Relaxed structures: Pb2TiMoO6

In Pb2TiMoO6, every Pb atom was replaced by Ca or Ba. Each began in the structure of Pb2TiMoO6, and the atoms and the lattice relaxed within its symmetry.

Ba2TiMoO6 (Fm-3m), held on the lattice of Pb2TiMoO6, relaxed in PBE (VASP):
{"group": "Fm-3m", "cell": {"a": 7.998}, "sites": [["Ba", "8c", 0.25, 0.25, 0.25], ["Mo", "4a", 0, 0, 0], ["O", "24e", 0, 0, 0.2497], ["Ti", "4b", 0, 0, 0.5]]}
